Monoclinic In3GaSbPAs2 from first principles

This crystal was modelled from In3GaP2As2 (Cm; itself made from InP by substitution) by replacing 50% of the P by Sb in an ordered pattern.

How was it computed?
r2SCAN: meta-GGA DFT (our DFT code), gave the structure
PBEsol: plane-wave DFT (our DFT code), relaxed for itself
SevenNet-l3i5: machine-learned potential, relaxed for itself

Computing times, on virtual CPUs of a shared AMD EPYC server
Method | k-points | One run
r2SCAN (our DFT code) | 6×6×3 | 87 s on 1 CPU
r2SCAN (VASP) | 6×6×3 | not given
PBEsol (our DFT code) | 6×6×3 | 64 s on 1 CPU
rSCAN (GPAW) | 6×6×3 | not given
SCAN+rVV10 (VASP) | 6×6×3 | not given
HSE06 (VASP) | 3×3×2 | not given
r2SCAN0 (our DFT code) | 4×4×2 | 2 min on 2 CPUs
SevenNet-l3i5 | n/a | under 1 s on 1 CPU
One run is the wall time to compute the 8-atom cell from scratch, at fixed geometry with those k-points, plus any analysis of its bands, orbitals and charges, which differs between methods. Semilocal runs correct the energies, forces and stresses of r2SCAN0 (our DFT code) for a coarse k-mesh, and a single run's time leaves them out.

The formation energy's elemental references include orthorhombic P. The hardness isn't simulated, but is estimated as 0.151 times the shear modulus, by Teter's empirical rule. In tests on known covalent crystals, that was typically within 20% of the measured hardness, and at times 50% off. It leaves out the hardening of real samples by alloying, dopants and other defects.

What does the calculation predict?
Property | r2SCAN | PBEsol | SevenNet-l3i5
Formation energy (eV/atom) | −0.307 | −0.145 | −0.206
Volume per atom (Å³) | 27.86 | 27.51 | 28.95
Bulk modulus (GPa) | n/a | 56 | 47
Vickers hardness estimate (GPa) | n/a | 4.0 | 3.2

It has no band gap in r2SCAN. The tight-binding model GFN1-xTB has no result, as it failed a test of convergence.

What is known of its stability?
At 0 K, r2SCAN finds no imaginary vibration at the zone centre. Its r2SCAN energy of mixing from In3GaP2As2 and In3GaSb2As2 in the Cm structure is +31 meV/atom.

Where are the atoms?
The crystal is monoclinic, Cm (No. 8), with a = 14.199 Å, b = 4.282 Å, c = 7.440 Å, β = 99.8°. Its sites are Sb 2a (0.4386, 0, 0.811); P 2a (0.6875, 0, 0.541); Ga 2a (0.7504, 0, 0.257); As 2a (0.9276, 0, 0.314), 2a (0.1956, 0, 0.083); In 2a (0.0071, 0, 0.024), 2a (0.2388, 0, 0.738), 2a (0.5044, 0, 0.482).